Relaxed structures: SnSi5Ge6

In SnSi5Ge6, one Ge atom in 12 (next to 3 Si and 1 Sn) was replaced by P, As or Sb. All runs used one cell of 24 atoms, in which the atoms and the lattice relaxed.

SnSi5Ge6 (P2), relaxed in PBEsol (GPAW):
{"group": "P2", "cell": {"a": 5.65, "b": 5.653, "c": 8.894, "beta": 108.49}, "sites": [["Ge", "1b", 0, 0.2423, 0.5], ["Ge", "1d", 0.5, 0.7577, 0.5], ["Ge", "2e", 0.1744, 0.7348, 0.8234], ["Ge", "2e", 0.3511, 0.2651, 0.1766], ["Si", "1c", 0.5, 0.5, 0], ["Si", "2e", 0.1703, 0.5, 0.3406], ["Si", "2e", 0.3326, 0, 0.6654], ["Sn", "1a", 0, 0, 0]]}

P substituting for Ge (next to 3 Si and 1 Sn) in SnSi5Ge6 (P2), 1 in 12, relaxed in r2SCAN (VASP):
24
Lattice="5.6319 -0.0035 5.5888 -5.6858 -0.0138 5.6425 2.8219 -8.3481 -0.0005" pbc="T T T"
Ge 1.33 -6.899 1.515
P 1.488 -1.497 1.496
Si 2.811 -5.505 2.794
Si 0.003 -2.811 2.791
Ge -1.348 -6.888 4.148
Ge 4.283 -6.902 4.09
Ge -1.51 -1.477 4.142
Ge 4.14 -1.522 4.098
Ge 1.399 -4.168 4.23
Sn 2.796 -8.336 5.628
Si 5.645 -5.591 5.58
Si -0.049 -5.515 5.606
Si 2.799 -2.812 5.612
Sn -5.675 -0.023 5.64
Si -2.875 -2.755 5.663
Ge -1.475 -4.174 7.001
Ge 4.225 -4.207 6.957
Ge 1.278 -6.856 7.106
Ge 1.45 -1.497 7.103
Si -0.031 -2.866 8.426
Si -2.879 -0.044 8.404
Si 2.785 -0.018 8.412
Si 2.787 -5.502 8.453
Ge 1.358 -4.176 9.903

P substituting for Ge (next to 3 Si and 1 Sn) in SnSi5Ge6 (P2), 1 in 12, relaxed in PBEsol (GPAW):
24
Lattice="5.6427 -0.0118 5.6068 -5.697 -0.0095 5.6609 2.8366 -8.3419 0.0025" pbc="T T T"
Ge 1.346 -6.894 1.52
P 1.485 -1.496 1.496
Si 2.826 -5.498 2.806
Si 0.009 -2.81 2.799
Si -2.849 -0.012 2.834
Ge 4.291 -6.908 4.103
Ge 4.154 -1.527 4.111
Ge -1.345 -6.884 4.165
Ge 1.41 -4.163 4.246
Ge -1.508 -1.475 4.157
Si 5.662 -5.604 5.597
Si -0.045 -5.508 5.624
Si 2.812 -2.812 5.637
Sn 2.806 -8.329 5.654
Si -2.882 -2.743 5.687
Sn -5.684 -0.021 5.661
Ge -1.473 -4.166 7.024
Ge 4.24 -4.216 6.978
Ge 1.284 -6.849 7.129
Ge 1.453 -1.496 7.123
Si -2.89 -0.05 8.429
Si 2.796 -5.502 8.487
Si -0.023 -2.867 8.455
Ge 1.364 -4.176 9.94

As substituting for Ge (next to 3 Si and 1 Sn) in SnSi5Ge6 (P2), 1 in 12, relaxed in r2SCAN (VASP):
24
Lattice="5.6455 0.0016 5.6004 -5.7087 -0.0083 5.6635 2.8312 -8.3979 -0.0109" pbc="T T T"
Ge 1.325 -6.919 1.513
As 1.487 -1.503 1.494
Si 2.818 -5.528 2.799
Si -0.056 -2.876 2.844
Ge -1.352 -6.919 4.147
Ge 4.299 -6.915 4.109
Ge -1.517 -1.473 4.147
Ge 4.155 -1.53 4.112
Ge 1.398 -4.204 4.258
Sn 2.806 -8.385 5.626
Si -0.04 -5.568 5.631
Si 5.65 -5.593 5.598
Si -2.846 -2.815 5.62
Si 2.8 -2.817 5.626
Ge -1.47 -4.208 7.012
Ge 4.211 -4.225 6.971
Ge 1.297 -6.907 7.119
Ge 1.45 -1.499 7.119
Si -0.044 -2.868 8.441
Si 2.785 -0.005 8.427
Si -0.021 -8.385 8.471
Si 2.787 -5.538 8.454
Ge 1.353 -4.208 9.899
Sn 2.741 -8.369 11.223

As substituting for Ge (next to 3 Si and 1 Sn) in SnSi5Ge6 (P2), 1 in 12, relaxed in PBEsol (GPAW):
24
Lattice="5.6571 -0.0051 5.616 -5.7176 -0.0027 5.6764 2.8454 -8.3984 -0.0092" pbc="T T T"
Ge 1.34 -6.918 1.517
As 1.486 -1.503 1.494
Si 2.831 -5.525 2.81
Si -0.049 -2.878 2.849
Ge 4.309 -6.924 4.122
Ge 4.168 -1.533 4.123
Ge -1.347 -6.916 4.158
Ge -1.515 -1.469 4.159
Ge 1.409 -4.202 4.27
Sn 2.819 -8.387 5.645
Si -0.033 -5.567 5.645
Si 5.668 -5.607 5.613
Si -2.85 -2.808 5.64
Si 2.812 -2.816 5.644
Ge -1.465 -4.203 7.03
Ge 4.226 -4.234 6.986
Ge 1.309 -6.907 7.135
Ge 1.454 -1.496 7.134
Si -0.014 -8.388 8.492
Si 2.799 -5.539 8.479
Si -0.036 -2.869 8.463
Si 2.795 -0.008 8.451
Ge 1.361 -4.211 9.927
Sn 2.757 -8.37 11.252

Sb substituting for Ge (next to 3 Si and 1 Sn) in SnSi5Ge6 (P2), 1 in 12, relaxed in r2SCAN (VASP):
24
Lattice="5.7035 0.0037 5.6548 -5.7271 0.0062 5.6784 2.8594 -8.4674 -0.0134" pbc="T T T"
Ge 1.321 -6.936 1.528
Sb 1.484 -1.492 1.488
Si 2.854 -5.572 2.83
Si -0.101 -2.983 2.918
Ge -1.325 -6.938 4.13
Ge 4.201 -1.534 4.149
Ge 4.348 -6.939 4.176
Ge -1.511 -1.476 4.16
Ge 1.434 -4.251 4.312
Si -2.787 -2.928 5.578
Si 0.006 -5.64 5.674
Si 5.695 -5.605 5.667
Si 2.835 -2.823 5.666
Sn 0.002 -0.006 5.668
Ge 4.243 -4.236 7.016
Ge -1.417 -4.255 7.051
Ge 1.374 -6.964 7.15
Ge 1.492 -1.498 7.169
Si 2.849 -5.58 8.475
Si -0.008 -2.876 8.489
Si 2.832 0.001 8.487
Si 0.071 -8.368 8.583
Ge 1.399 -4.26 9.925
Sn 2.728 -8.326 11.216

Sb substituting for Ge (next to 3 Si and 1 Sn) in SnSi5Ge6 (P2), 1 in 12, relaxed in PBEsol (GPAW):
24
Lattice="5.7155 0.0047 5.6645 -5.7294 0.0049 5.6784 2.8613 -8.4773 -0.0107" pbc="T T T"
Ge 1.327 -6.947 1.534
Sb 1.485 -1.488 1.488
Si 2.86 -5.579 2.837
Si -0.094 -2.984 2.915
Ge -1.324 -6.946 4.137
Ge 4.35 -6.953 4.186
Ge -1.509 -1.474 4.165
Ge 4.212 -1.536 4.154
Ge 1.443 -4.253 4.316
Si -2.793 -2.928 5.585
Si 0.012 -5.645 5.678
Si 5.707 -5.622 5.676
Si 2.844 -2.821 5.673
Sn 0.003 -0.009 5.674
Ge 4.255 -4.24 7.02
Ge -1.417 -4.258 7.057
Ge 1.386 -6.971 7.156
Ge 1.495 -1.497 7.176
Si 2.861 -5.585 8.488
Si -0.002 -2.884 8.496
Si 2.842 0 8.497
Si 0.075 -8.383 8.586
Ge 1.406 -4.266 9.938
Sn 2.737 -8.336 11.225
